Relaxed structures: InBO3

In InBO3, a fraction x of the In atoms was replaced by Tl. Every composition used one cell of 10 atoms with 2 of these sites, and the atoms and the lattice relaxed.

TlInB2O6 (R-3), relaxed in PBEsol (Quantum ESPRESSO):
{"group": "R-3", "cell": {"a": 4.919, "c": 15.744}, "sites": [["B", "6c", 0, 0, 0.2521], ["In", "3a", 0, 0, 0], ["O", "18f", 0.0124, 0.726, 0.7481], ["Tl", "3b", 0, 0, 0.5]]}

TlBO3 (R-3c), relaxed in PBEsol (Quantum ESPRESSO):
{"group": "R-3c", "cell": {"a": 4.984, "c": 16.082}, "sites": [["B", "6a", 0, 0, 0.25], ["O", "18e", 0, 0.2768, 0.25], ["Tl", "6b", 0, 0, 0]]}
